Relaxed structures from a DFT study of Ru on Zn's site in ZnSe (F-43m)

They can include metastable forms and reference structures, such as a clean host or a free molecule. Learned potentials proposed many of the starting structures, and made any amorphous part.

A periodic cell (RuSe64Zn63, charge +1, atomic moments summing to 0.8 μB), relaxed in r2SCAN:
128
Lattice="-11.333 0 11.333 0 11.333 11.333 -11.333 11.333 0" pbc="T T T"
Zn -5.673 5.673 0.003
Zn -8.494 8.509 0.041
Zn -2.84 0.044 2.84
Zn -5.675 2.839 2.836
Zn -2.829 5.647 2.83
Zn -8.494 5.661 2.839
Zn -11.293 8.508 2.841
Zn -5.646 8.474 2.843
Zn -8.418 11.282 2.915
Zn -11.34 14.166 2.858
Se -4.247 4.239 4.249
Se -7.079 7.072 4.254
Se -9.904 9.908 4.277
Se -12.739 12.742 4.264
Zn -2.841 8.475 5.648
Zn -5.667 0.013 5.667
Zn -8.496 2.839 5.657
Zn -2.836 2.839 5.676
Zn -11.33 5.673 5.66
Zn -5.665 5.655 5.667
Zn -0.003 5.672 5.672
Zn -14.161 8.509 5.672
Zn -8.49 8.474 5.687
Zn -11.326 11.329 5.692
Zn -5.667 11.315 5.666
Zn -8.498 14.168 5.682
Se -7.084 4.239 7.085
Se -9.919 7.068 7.096
Se -4.251 7.072 7.081
Se -12.747 9.911 7.091
Se -7.085 9.908 7.088
Se -15.578 12.744 7.088
Se -9.912 12.75 7.09
Se -12.745 15.581 7.087
Zn -2.915 11.287 8.417
Zn -8.494 0.046 8.493
Zn -5.657 2.839 8.497
Zn -8.503 5.647 8.504
Zn -14.167 5.679 8.499
Zn -2.838 5.662 8.495
Zn -16.995 8.51 8.505
Zn -11.329 8.498 8.507
Zn -5.683 8.476 8.492
Zn -0.04 8.51 8.494
Zn -14.16 11.335 8.506
Zn -8.502 11.329 8.502
Zn -11.333 14.166 8.505
Zn -5.683 14.169 8.497
Zn -8.507 17.008 8.507
Se -9.929 4.216 9.926
Se -12.747 7.077 9.919
Se -7.094 7.068 9.92
Se -15.575 9.912 9.919
Se -9.917 9.914 9.917
Se -4.272 9.911 9.906
Se -18.403 12.743 9.927
Se -12.747 12.749 9.919
Se -7.089 12.751 9.913
Se -15.579 15.581 9.921
Se -9.915 15.584 9.916
Se -12.747 18.414 9.919
Ru -11.333 0.104 11.33
Zn -11.334 5.667 11.332
Zn -5.662 5.672 11.329
Zn -14.16 8.498 11.336
Zn -8.507 8.498 11.329
Zn -2.837 8.511 11.294
Zn -16.976 11.33 11.34
Zn -11.333 11.333 11.333
Zn -5.691 11.33 11.327
Zn -19.813 14.164 11.326
Zn -14.161 14.166 11.333
Zn -8.505 14.166 11.334
Zn -2.861 14.168 11.336
Zn -11.332 16.99 11.334
Se -12.739 4.216 12.738
Se -15.57 7.067 12.747
Se -9.919 7.076 12.747
Se -12.749 9.914 12.749
Se -7.091 9.912 12.747
Se -9.918 12.749 12.748
Se -4.262 12.743 12.74
Se -7.085 15.581 12.746
Se -15.566 18.439 12.744
Se -9.917 18.413 12.75
Se -12.684 21.316 12.693
Se -18.39 9.908 12.762
Se -21.196 12.672 12.808
Se -15.577 12.75 12.753
Se -18.418 15.577 12.758
Se -12.75 15.584 12.751
Zn -8.501 5.678 14.165
Zn -11.337 8.498 14.159
Zn -5.672 8.509 14.16
Zn -14.164 11.329 14.164
Zn -8.506 11.335 14.159
Zn -16.985 14.168 14.167
Zn -11.332 14.166 14.161
Zn -14.159 17.007 14.159
Se -12.746 7.068 15.572
Se -15.579 9.908 15.581
Se -9.919 9.912 15.575
Se -7.087 12.744 15.578
Se -18.394 12.765 15.606
Se -12.753 12.75 15.576
Se -21.24 15.578 15.583
Se -15.58 15.599 15.578
Se -9.92 15.581 15.58
Se -18.416 18.424 15.583
Se -12.745 18.438 15.566
Se -15.569 21.255 15.569
Zn -8.506 8.509 16.994
Zn -11.339 11.33 16.974
Zn -14.169 14.169 16.982
Zn -17 17.009 16.999
Se -12.76 9.91 18.392
Se -9.926 12.743 18.402
Se -15.607 12.766 18.391
Se -18.421 15.598 18.42
Se -12.76 15.581 18.413
Se -21.254 18.44 18.433
Se -15.584 18.424 18.415
Se -18.431 21.256 18.431
Zn -11.33 14.167 19.803
Se -12.81 12.685 21.188
Se -15.586 15.581 21.239
Se -18.433 18.439 21.254
Se -21.309 21.316 21.314

A periodic cell (RuSe27Zn26, atomic moments summing to 1.7 μB), relaxed in r2SCAN:
54
Lattice="-8.4998 0 8.4998 0 8.4998 8.4998 -8.4998 8.4998 0" pbc="T T T"
Zn -2.793 0.019 2.801
Zn -8.464 5.661 2.837
Zn -2.853 5.668 2.833
Zn -5.662 2.819 2.851
Zn -0.012 2.867 2.854
Zn -5.667 8.515 2.851
Se -4.261 4.237 4.261
Se -7.077 7.08 4.263
Se -9.916 9.912 4.26
Zn -0.033 5.634 5.633
Zn -2.865 2.818 5.678
Zn -11.331 5.685 5.656
Zn -5.669 5.669 5.683
Zn -8.5 8.504 5.674
Se -7.09 4.246 7.088
Se -9.922 7.082 7.087
Se -4.246 7.085 7.08
Se -12.783 9.896 7.097
Se -7.077 9.915 7.081
Se -9.929 12.717 7.077
Zn -11.338 2.853 8.487
Zn -5.677 2.853 8.521
Zn -8.507 5.673 8.502
Zn -2.818 5.68 8.478
Ru -16.955 8.506 8.478
Zn -11.348 8.5 8.503
Zn -5.662 8.51 8.499
Zn -8.5 11.332 8.501
Zn -5.655 14.139 8.512
Se -9.927 4.255 9.918
Se -12.766 7.077 9.921
Se -7.082 7.082 9.91
Se -9.923 9.906 9.911
Se -4.241 9.914 9.913
Se -7.071 12.716 9.925
Se -12.732 12.766 9.91
Se -9.838 15.571 9.867
Se -15.575 9.947 9.971
Zn -5.657 5.685 11.32
Zn -8.505 8.502 11.327
Zn -11.332 11.344 11.324
Se -9.928 7.077 12.74
Se -12.741 9.93 12.744
Se -15.562 12.758 12.741
Se -9.922 12.766 12.733
Se -12.737 15.607 12.734
Se -7.098 9.902 12.76
Zn -11.335 8.519 14.157
Zn -5.703 8.484 14.181
Zn -14.162 11.338 14.161
Zn -8.517 11.358 14.157
Se -9.94 9.941 15.56
Se -12.741 12.756 15.564
Se -15.619 15.494 15.597

A periodic cell (RuSe27Zn26, charge +2), relaxed in HSE06:
54
Lattice="-8.4998 0 8.4998 0 8.4998 8.4998 -8.4998 8.4998 0" pbc="T T T"
Zn -2.865 2.874 0.08
Zn -5.617 5.629 0.065
Zn -5.664 2.854 2.839
Zn -2.844 5.673 2.844
Zn -2.881 0.083 2.88
Zn -0.076 2.877 2.865
Zn -8.438 5.628 2.883
Zn -5.633 8.449 2.866
Se -4.249 4.251 4.25
Se -7.088 7.092 4.262
Se -9.91 9.912 4.268
Zn -5.617 0.083 5.617
Zn -8.426 2.871 5.638
Zn -0.065 5.63 5.617
Zn -2.866 8.447 5.636
Zn -2.837 2.854 5.661
Zn -11.314 5.679 5.685
Zn -5.658 5.672 5.654
Zn -8.499 8.506 5.691
Zn -5.679 11.319 5.68
Se -7.087 4.273 7.086
Se -9.914 7.086 7.084
Se -4.266 7.092 7.087
Se -12.728 9.913 7.088
Se -7.086 9.916 7.087
Se -9.908 12.74 7.09
Zn -5.634 2.877 8.42
Zn -2.882 5.631 8.432
Zn -8.5 5.701 8.499
Zn -11.307 8.506 8.5
Zn -5.693 8.507 8.499
Zn -8.5 11.319 8.5
Ru -8.492 16.936 8.506
Se -15.656 9.856 9.84
Se -9.912 4.274 9.914
Se -12.734 7.092 9.913
Se -7.084 7.086 9.916
Se -9.912 9.916 9.914
Se -4.27 9.913 9.913
Se -12.754 12.738 9.925
Se -7.089 12.741 9.911
Se -9.889 15.62 9.886
Zn -5.684 5.681 11.314
Zn -8.501 8.507 11.307
Zn -11.32 11.319 11.321
Se -9.911 7.093 12.737
Se -7.088 9.912 12.732
Se -15.572 12.739 12.745
Se -12.748 9.928 12.752
Se -9.925 12.736 12.758
Se -12.748 15.567 12.75
Se -12.742 12.737 15.575
Se -15.608 15.618 15.612
Se -9.836 9.846 15.67

A periodic cell (RuSe27Zn26, charge +1, net moment 1 μB), relaxed in HSE06:
54
Lattice="-8.4998 0 8.4998 0 8.4998 8.4998 -8.4998 8.4998 0" pbc="T T T"
Zn -5.654 5.677 0.037
Zn -2.839 0.055 2.841
Zn -5.662 2.839 2.829
Zn -2.816 5.621 2.82
Zn -8.456 5.676 2.84
Zn -5.589 8.431 2.904
Zn -8.502 11.333 2.856
Se -4.244 4.231 4.25
Se -7.069 7.065 4.278
Se -9.899 9.907 4.264
Zn -2.9 8.44 5.591
Zn -5.652 0.056 5.652
Zn -2.826 2.84 5.666
Zn -5.672 5.622 5.678
Zn -11.323 5.683 5.668
Zn -0.034 5.679 5.656
Zn -8.489 8.495 5.683
Zn -5.675 11.338 5.675
Se -7.095 4.206 7.095
Se -9.906 7.072 7.087
Se -4.271 7.068 7.073
Se -12.728 9.908 7.092
Se -7.08 9.915 7.084
Se -9.905 12.748 7.086
Ru -8.493 0.095 8.497
Zn -8.496 5.661 8.496
Zn -2.834 5.68 8.457
Zn -11.31 8.495 8.502
Zn -5.68 8.497 8.492
Zn -14.14 11.33 8.49
Zn -8.494 11.331 8.498
Zn -2.856 11.334 8.497
Se -9.896 4.206 9.898
Se -12.714 7.064 9.924
Se -7.085 7.073 9.907
Se -9.909 9.916 9.912
Se -4.259 9.909 9.902
Se -7.081 12.748 9.912
Se -12.735 12.763 9.913
Se -9.846 15.654 9.856
Se -15.526 9.823 9.97
Zn -5.669 5.683 11.322
Zn -8.501 8.497 11.311
Zn -11.318 11.339 11.316
Se -9.919 7.068 12.72
Se -12.746 9.948 12.746
Se -7.089 9.91 12.731
Se -9.918 12.765 12.733
Se -12.746 15.594 12.747
Se -15.575 12.764 12.758
Zn -8.495 11.335 14.133
Se -9.967 9.839 15.522
Se -12.758 12.766 15.576
Se -15.636 15.654 15.645

A periodic cell (RuSe27Zn26, net moment 2 μB), relaxed in HSE06:
54
Lattice="-8.4998 0 8.4998 0 8.4998 8.4998 -8.4998 8.4998 0" pbc="T T T"
Zn -5.669 5.649 0.027
Zn -8.466 5.646 2.839
Zn -2.842 5.673 2.834
Se -7.073 7.081 4.247
Se -9.906 9.906 4.235
Se -4.249 4.236 4.251
Zn -8.507 2.865 5.659
Zn -0.035 5.645 5.66
Zn -11.335 5.688 5.665
Zn -5.659 5.672 5.665
Zn -8.495 8.502 5.661
Zn -11.352 11.3 5.654
Se -7.081 4.259 7.084
Se -9.916 7.091 7.085
Se -4.238 7.083 7.077
Se -12.773 9.903 7.096
Se -7.076 9.91 7.08
Se -9.929 12.705 7.072
Ru -8.491 0.013 8.504
Zn -11.332 2.86 8.488
Zn -5.667 2.862 8.511
Zn -8.5 5.68 8.5
Zn -2.829 5.652 8.471
Zn -11.343 8.502 8.505
Zn -5.657 8.502 8.494
Zn -8.5 11.321 8.499
Se -9.918 4.26 9.917
Se -12.761 7.082 9.924
Se -7.082 7.091 9.916
Se -9.922 9.91 9.921
Se -4.226 9.904 9.905
Se -7.07 12.705 9.929
Se -12.739 12.768 9.922
Se -9.85 15.535 9.864
Se -15.56 9.955 9.954
Zn -8.496 2.869 11.343
Zn -5.664 5.689 11.334
Zn -14.164 8.523 11.341
Zn -8.506 8.502 11.339
Zn -11.334 11.342 11.333
Zn -5.65 11.301 11.345
Zn -11.289 16.988 11.293
Se -9.924 12.767 12.742
Se -9.925 7.081 12.753
Se -12.747 9.931 12.752
Se -7.093 9.906 12.766
Se -15.574 12.768 12.759
Se -12.748 15.61 12.75
Zn -11.332 8.524 14.162
Zn -14.165 11.342 14.167
Zn -14.21 16.987 14.205
Se -9.934 9.951 15.554
Se -12.756 12.767 15.578
Se -15.646 15.53 15.634

A periodic cell (RuSe27Zn26, charge -1, net moment 3 μB), relaxed in HSE06:
54
Lattice="-8.4998 0 8.4998 0 8.4998 8.4998 -8.4998 8.4998 0" pbc="T T T"
Se -7.08 7.078 4.246
Se -9.918 9.915 4.244
Se -4.249 4.248 4.251
Zn -5.671 5.675 5.672
Zn -8.499 8.505 5.654
Zn -11.33 11.333 5.67
Se -7.08 4.24 7.083
Se -9.914 7.082 7.085
Se -4.242 7.078 7.083
Se -12.756 9.915 7.082
Se -7.082 9.914 7.085
Se -9.918 12.753 7.082
Ru -8.5 0.005 8.5
Zn -8.5 5.658 8.499
Zn -11.346 8.505 8.5
Zn -5.654 8.505 8.499
Zn -14.177 11.327 8.528
Zn -8.5 11.35 8.499
Zn -11.323 14.18 8.526
Se -9.917 4.24 9.919
Se -12.754 7.078 9.918
Se -7.083 7.082 9.916
Se -9.915 9.914 9.917
Se -4.241 9.915 9.92
Se -12.75 12.749 9.917
Se -7.08 12.752 9.92
Se -9.939 15.551 9.944
Se -15.55 9.942 9.951
Zn -11.328 5.675 11.328
Zn -14.172 8.528 11.327
Zn -8.5 8.506 11.345
Zn -16.972 11.327 11.323
Zn -11.338 11.344 11.338
Zn -5.669 11.333 11.329
Zn -14.163 14.168 11.336
Zn -8.524 14.178 11.326
Zn -11.321 16.976 11.321
Se -15.582 12.749 12.749
Se -9.917 7.078 12.756
Se -12.748 9.92 12.751
Se -7.079 9.915 12.757
Se -9.917 12.748 12.752
Se -12.749 15.584 12.75
Zn -11.326 8.529 14.172
Zn -14.161 11.344 14.161
Zn -8.527 11.328 14.176
Zn -16.975 14.179 14.175
Zn -11.337 14.168 14.162
Zn -14.179 16.976 14.178
Se -9.948 9.944 15.55
Se -12.747 12.748 15.583
Se -15.557 15.552 15.558
Zn -11.323 11.327 16.971
Zn -14.175 14.179 16.974

A periodic cell (RuSe27Zn26, charge -2, net moment 2 μB), relaxed in HSE06:
54
Lattice="-8.4998 0 8.4998 0 8.4998 8.4998 -8.4998 8.4998 0" pbc="T T T"
Zn -5.635 8.481 2.865
Se -9.921 9.9 4.249
Se -4.248 4.231 4.251
Se -7.083 7.047 4.256
Zn -2.865 8.475 5.633
Zn -5.686 5.64 5.691
Zn -8.493 8.493 5.65
Zn -11.321 11.325 5.68
Se -7.086 4.193 7.094
Se -4.249 7.047 7.09
Se -9.912 7.065 7.087
Se -12.754 9.9 7.079
Se -7.081 9.911 7.083
Se -9.915 12.761 7.084
Ru -8.518 0.353 8.483
Zn -8.5 5.627 8.499
Zn -11.35 8.493 8.505
Zn -5.65 8.495 8.494
Zn -8.499 11.358 8.5
Zn -14.175 11.284 8.562
Zn -11.262 14.232 8.576
Se -9.821 15.689 9.83
Se -9.905 4.193 9.914
Se -12.745 7.047 9.916
Se -7.086 7.067 9.913
Se -9.917 9.91 9.917
Se -4.243 9.898 9.924
Se -12.733 12.764 9.909
Se -7.082 12.761 9.918
Se -15.479 9.9 10.025
Zn -11.309 5.64 11.312
Zn -8.506 8.495 11.348
Zn -16.94 11.285 11.329
Zn -11.345 11.35 11.346
Zn -5.678 11.325 11.319
Zn -14.155 14.154 11.344
Zn -8.571 14.231 11.269
Zn -11.279 16.929 11.283
Se -9.909 7.046 12.749
Se -9.91 12.764 12.732
Se -12.748 9.921 12.751
Se -7.074 9.898 12.753
Se -15.588 12.764 12.767
Se -12.749 15.589 12.75
Zn -14.152 11.35 14.155
Zn -8.547 11.293 14.166
Zn -16.924 14.232 14.236
Zn -11.345 14.151 14.154
Zn -14.218 16.929 14.219
Se -10.042 9.933 15.452
Se -12.766 12.764 15.592
Se -15.672 15.69 15.678
Zn -11.329 11.292 16.949
Zn -14.232 14.231 16.927

A periodic cell (RuSe27Zn26, charge -4), relaxed in HSE06:
54
Lattice="-8.4998 0 8.4998 0 8.4998 8.4998 -8.4998 8.4998 0" pbc="T T T"
Zn -2.039 1.888 0.521
Se -4.279 4.272 4.219
Se -7.081 7.145 4.186
Se -9.941 9.925 4.22
Zn -8.419 2.975 5.502
Zn -2.844 2.853 5.645
Zn -5.686 5.746 5.629
Zn -8.51 8.522 5.638
Zn -2.029 7.906 6.574
Se -7.066 4.302 7.042
Se -12.787 9.929 7.05
Se -4.33 7.035 7.135
Se -9.949 7.085 7.052
Se -7.083 9.931 7.062
Se -9.933 12.766 7.064
Ru -0.508 8.641 8.32
Zn -5.767 2.801 8.533
Zn -8.567 5.623 8.482
Zn -11.38 8.504 8.491
Zn -5.701 8.494 8.513
Zn -8.511 11.354 8.482
Zn -11.333 14.201 8.574
Se -15.767 9.861 9.738
Se -9.975 4.229 9.897
Se -12.833 7.112 9.879
Se -7.158 7.063 9.916
Se -9.95 9.932 9.908
Se -12.8 12.714 9.914
Se -7.084 12.802 9.854
Se -9.905 15.598 9.898
Se -4.317 9.862 9.963
Zn -8.448 2.841 11.247
Zn -14.23 8.754 11.243
Zn -11.362 5.71 11.27
Zn -5.703 5.653 11.328
Zn -5.684 11.364 11.25
Zn -8.519 14.246 11.253
Zn -11.347 16.913 11.312
Zn -8.566 8.505 11.369
Zn -11.428 11.309 11.417
Se -9.952 12.861 12.635
Se -9.936 7.038 12.743
Se -7.06 9.937 12.674
Se -12.715 9.817 12.784
Se -15.56 12.698 12.756
Se -12.801 15.555 12.779
Zn -14.003 11.353 14.14
Zn -16.92 14.197 14.143
Zn -5.774 8.453 14.189
Zn -11.421 14.075 14.199
Se -10.059 10.303 15.099
Se -15.77 15.721 15.622
Se -12.713 12.701 15.684
Zn -14.222 14.245 16.767

A periodic cell (RuSe27Zn26, charge -3, net moment 1 μB), relaxed in HSE06:
54
Lattice="-8.4998 0 8.4998 0 8.4998 8.4998 -8.4998 8.4998 0" pbc="T T T"
Zn -2.03 2.026 0.532
Se -4.279 4.261 4.227
Se -7.108 7.122 4.181
Se -9.939 9.914 4.226
Zn -8.468 2.924 5.543
Zn -2.845 2.842 5.649
Zn -5.691 5.733 5.62
Zn -8.503 8.515 5.649
Zn -2.018 7.922 6.454
Se -7.079 4.282 7.039
Se -4.274 7.033 7.101
Se -9.943 7.079 7.059
Se -12.785 9.917 7.06
Se -7.071 9.919 7.071
Se -9.935 12.756 7.071
Zn -5.768 2.788 8.519
Zn -8.538 5.645 8.482
Zn -11.369 8.495 8.497
Zn -5.643 8.504 8.494
Zn -8.505 11.34 8.485
Zn -11.39 14.136 8.576
Se -15.746 9.869 9.796
Se -9.987 15.665 9.81
Se -9.925 4.265 9.944
Se -12.83 7.109 9.885
Se -7.108 7.076 9.901
Se -9.944 9.922 9.912
Se -12.812 12.681 9.93
Se -7.108 12.807 9.865
Se -4.274 9.892 9.956
Zn -8.58 14.292 11.201
Zn -5.7 5.65 11.333
Zn -11.39 5.705 11.286
Zn -8.535 8.501 11.344
Zn -14.219 8.703 11.271
Zn -16.934 11.347 11.303
Zn -5.691 11.374 11.257
Zn -11.383 16.918 11.343
Zn -11.421 11.282 11.424
Se -9.944 12.849 12.635
Se -9.896 7.01 12.723
Se -7.068 9.935 12.691
Se -12.721 9.799 12.789
Se -15.528 12.687 12.776
Se -12.8 15.544 12.792
Zn -16.909 14.153 14.139
Zn -5.758 8.46 14.188
Zn -13.988 11.335 14.168
Zn -11.414 14.07 14.213
Se -10.248 10.327 15.092
Se -15.752 15.691 15.601
Se -12.719 12.713 15.704
Ru -8.992 8.8 16.693
Zn -14.221 14.236 16.805

A periodic cell (RuSe27Zn26, charge +2), relaxed in DD-RSH-CAM:
54
Lattice="-8.4998 0 8.4998 0 8.4998 8.4998 -8.4998 8.4998 0" pbc="T T T"
Zn -2.864 2.873 0.078
Zn -5.616 5.628 0.064
Zn -5.665 2.853 2.838
Zn -2.844 5.673 2.844
Zn -2.881 0.082 2.88
Zn -0.074 2.876 2.864
Zn -8.438 5.627 2.884
Zn -5.633 8.451 2.866
Se -4.249 4.251 4.25
Se -7.088 7.093 4.262
Se -9.909 9.912 4.269
Zn -5.616 0.083 5.616
Zn -8.428 2.87 5.64
Zn -0.063 5.63 5.616
Zn -2.866 8.449 5.636
Zn -2.836 2.853 5.662
Zn -11.314 5.677 5.684
Zn -5.658 5.672 5.654
Zn -8.499 8.505 5.692
Zn -5.678 11.32 5.679
Se -7.088 4.274 7.086
Se -9.915 7.085 7.084
Se -4.266 7.093 7.087
Se -12.728 9.913 7.089
Se -7.086 9.917 7.086
Se -9.907 12.742 7.091
Zn -5.635 2.876 8.422
Zn -2.883 5.631 8.433
Zn -8.5 5.702 8.499
Zn -11.306 8.506 8.501
Zn -5.694 8.506 8.498
Zn -8.5 11.317 8.5
Ru -8.493 16.938 8.508
Se -15.656 9.854 9.839
Se -9.912 4.275 9.914
Se -12.735 7.094 9.913
Se -7.083 7.085 9.917
Se -9.913 9.917 9.914
Se -4.271 9.913 9.912
Se -12.754 12.738 9.926
Se -7.09 12.742 9.909
Se -9.887 15.621 9.884
Zn -5.684 5.679 11.315
Zn -8.501 8.506 11.306
Zn -11.321 11.32 11.321
Se -9.911 7.094 12.737
Se -7.09 9.912 12.732
Se -15.571 12.738 12.744
Se -12.747 15.566 12.75
Se -12.748 9.93 12.752
Se -9.927 12.735 12.758
Se -12.741 12.736 15.574
Se -15.609 15.62 15.613
Se -9.835 9.844 15.67

A periodic cell (RuSe27Zn26, charge +1, net moment 1 μB), relaxed in DD-RSH-CAM:
54
Lattice="-8.4998 0 8.4998 0 8.4998 8.4998 -8.4998 8.4998 0" pbc="T T T"
Zn -5.657 5.679 0.038
Zn -2.838 0.055 2.84
Zn -5.662 2.837 2.829
Zn -2.812 5.615 2.818
Zn -8.455 5.678 2.837
Zn -5.582 8.424 2.911
Zn -8.496 11.33 2.856
Se -4.244 4.232 4.25
Se -7.069 7.063 4.282
Se -9.898 9.908 4.264
Zn -2.906 8.434 5.585
Zn -5.654 0.056 5.654
Zn -5.675 5.616 5.681
Zn -11.324 5.683 5.668
Zn -0.034 5.682 5.66
Zn -8.49 8.495 5.684
Zn -11.325 11.338 5.667
Zn -5.677 11.34 5.677
Se -7.098 4.2 7.098
Se -9.906 7.072 7.087
Se -4.274 7.067 7.073
Se -12.728 9.909 7.093
Se -7.08 9.916 7.083
Se -9.905 12.748 7.086
Ru -8.494 0.11 8.496
Zn -8.496 5.66 8.496
Zn -2.831 5.682 8.457
Zn -11.31 8.494 8.502
Zn -5.68 8.496 8.492
Zn -14.14 11.327 8.495
Zn -8.494 11.329 8.498
Zn -2.856 11.332 8.491
Se -9.838 15.663 9.848
Se -9.893 4.2 9.894
Se -12.711 7.063 9.924
Se -7.085 7.073 9.907
Se -9.909 9.916 9.912
Se -4.259 9.91 9.901
Se -7.081 12.747 9.912
Se -12.733 12.767 9.913
Se -15.519 9.816 9.976
Zn -5.668 5.683 11.323
Zn -8.5 8.496 11.311
Zn -11.316 11.34 11.314
Se -9.919 7.067 12.717
Se -7.091 9.911 12.731
Se -12.747 9.954 12.745
Se -9.917 12.77 12.731
Se -12.746 15.595 12.747
Se -15.576 12.769 12.76
Zn -8.501 11.333 14.133
Se -9.975 9.833 15.514
Se -12.76 12.77 15.576
Se -15.644 15.664 15.653

A periodic cell (RuSe27Zn26, charge -1, net moment 3 μB), relaxed in DD-RSH-CAM:
54
Lattice="-8.4998 0 8.4998 0 8.4998 8.4998 -8.4998 8.4998 0" pbc="T T T"
Se -7.08 7.079 4.247
Se -9.92 9.917 4.242
Se -4.249 4.245 4.25
Zn -5.671 5.673 5.672
Zn -8.501 8.506 5.653
Zn -11.328 11.332 5.672
Se -7.08 4.24 7.082
Se -9.916 7.079 7.082
Se -4.244 7.079 7.083
Se -12.758 9.917 7.08
Se -7.078 9.916 7.081
Se -9.917 12.755 7.082
Ru -8.5 0.007 8.5
Zn -8.5 5.656 8.5
Zn -11.346 8.505 8.498
Zn -5.652 8.506 8.501
Zn -14.18 11.323 8.526
Zn -8.5 11.348 8.5
Zn -11.32 14.184 8.524
Se -9.917 4.239 9.92
Se -12.754 7.079 9.919
Se -7.081 7.079 9.917
Se -9.919 9.916 9.921
Se -4.239 9.917 9.922
Se -12.75 12.75 9.906
Se -7.08 12.754 9.919
Se -9.939 15.551 9.944
Se -15.549 9.943 9.951
Zn -11.328 5.673 11.327
Zn -14.176 8.526 11.324
Zn -8.498 8.505 11.346
Zn -16.974 11.323 11.32
Zn -11.341 11.347 11.341
Zn -5.671 11.331 11.328
Zn -14.159 14.166 11.34
Zn -8.521 14.182 11.322
Zn -11.316 16.977 11.317
Se -15.592 12.75 12.749
Se -9.918 7.079 12.755
Se -12.748 9.908 12.75
Se -7.078 9.917 12.759
Se -9.906 12.749 12.752
Se -12.749 15.596 12.75
Zn -11.322 8.526 14.177
Zn -14.158 11.346 14.158
Zn -8.525 11.324 14.18
Zn -16.977 14.183 14.178
Zn -11.341 14.165 14.159
Zn -14.183 16.977 14.182
Se -9.949 9.946 15.549
Se -12.748 12.749 15.593
Se -15.557 15.551 15.559
Zn -11.319 11.323 16.973
Zn -14.178 14.183 16.977

A periodic cell (RuSe27Zn26, charge -3, net moment 1 μB), relaxed in DD-RSH-CAM:
54
Lattice="-8.4998 0 8.4998 0 8.4998 8.4998 -8.4998 8.4998 0" pbc="T T T"
Zn -2.042 2.038 0.524
Se -4.28 4.261 4.228
Se -7.109 7.123 4.176
Se -9.941 9.918 4.219
Zn -8.467 2.929 5.539
Zn -2.844 2.843 5.648
Zn -5.692 5.735 5.616
Zn -8.505 8.517 5.644
Zn -2.026 7.925 6.445
Se -7.075 4.285 7.041
Se -4.277 7.035 7.1
Se -9.943 7.082 7.055
Se -12.783 9.92 7.058
Se -7.077 9.923 7.069
Se -9.937 12.765 7.068
Zn -5.769 2.783 8.52
Zn -8.54 5.645 8.479
Zn -11.37 8.495 8.497
Zn -5.647 8.507 8.49
Zn -8.508 11.345 8.483
Zn -11.393 14.133 8.58
Se -15.75 9.863 9.79
Se -9.99 15.672 9.803
Se -9.928 4.272 9.945
Se -12.837 7.112 9.883
Se -7.109 7.078 9.899
Se -9.944 9.926 9.909
Se -12.812 12.671 9.938
Se -7.11 12.813 9.864
Se -4.28 9.894 9.956
Zn -8.582 14.3 11.193
Zn -5.7 5.649 11.333
Zn -11.397 5.708 11.284
Zn -8.537 8.503 11.343
Zn -14.218 8.703 11.273
Zn -16.932 11.346 11.301
Zn -5.693 11.38 11.256
Zn -11.384 16.915 11.343
Zn -11.418 11.269 11.436
Se -9.94 12.855 12.629
Se -9.898 7.01 12.716
Se -7.065 9.934 12.69
Se -12.705 9.771 12.807
Se -15.513 12.677 12.784
Se -12.799 15.537 12.802
Zn -16.906 14.152 14.136
Zn -5.758 8.46 14.192
Zn -13.97 11.32 14.182
Zn -11.409 14.056 14.224
Se -10.254 10.332 15.087
Se -15.755 15.694 15.604
Se -12.701 12.696 15.733
Ru -8.991 8.813 16.682
Zn -14.221 14.233 16.805

A periodic cell (RuSe27Zn26, charge -2, net moment 2 μB), relaxed in DD-RSH-CAM:
54
Lattice="-8.4998 0 8.4998 0 8.4998 8.4998 -8.4998 8.4998 0" pbc="T T T"
Zn -5.64 8.479 2.861
Se -9.923 9.901 4.247
Se -4.249 4.233 4.251
Se -7.083 7.046 4.256
Zn -8.494 8.493 5.649
Zn -2.86 8.471 5.638
Zn -5.685 5.638 5.691
Zn -11.322 11.324 5.679
Se -7.084 4.195 7.094
Se -4.25 7.046 7.091
Se -9.912 7.067 7.087
Se -12.755 9.901 7.078
Se -7.082 9.912 7.083
Se -9.917 12.762 7.082
Ru -8.527 0.358 8.474
Zn -8.5 5.626 8.499
Zn -11.351 8.493 8.505
Zn -5.649 8.495 8.495
Zn -8.499 11.358 8.5
Zn -14.175 11.284 8.562
Zn -11.259 14.233 8.575
Se -9.819 15.685 9.831
Se -9.905 4.194 9.916
Se -12.744 7.046 9.916
Se -7.087 7.068 9.912
Se -9.917 9.912 9.917
Se -4.242 9.898 9.927
Se -12.731 12.765 9.906
Se -7.08 12.761 9.92
Se -15.482 9.903 10.021
Zn -11.309 5.638 11.313
Zn -8.505 8.495 11.349
Zn -16.939 11.285 11.329
Zn -11.345 11.348 11.346
Zn -5.677 11.323 11.321
Zn -14.155 14.153 11.344
Zn -8.569 14.23 11.268
Zn -11.277 16.926 11.281
Se -9.908 7.045 12.748
Se -9.907 12.765 12.731
Se -12.748 9.916 12.751
Se -7.071 9.898 12.754
Se -15.59 12.765 12.769
Se -12.749 15.59 12.75
Zn -14.152 11.348 14.155
Zn -8.544 11.296 14.164
Zn -16.924 14.233 14.239
Zn -11.345 14.15 14.154
Zn -14.219 16.925 14.221
Se -10.046 9.945 15.447
Se -12.767 12.766 15.595
Se -15.671 15.685 15.679
Zn -14.233 14.231 16.93
Zn -11.33 11.294 16.952
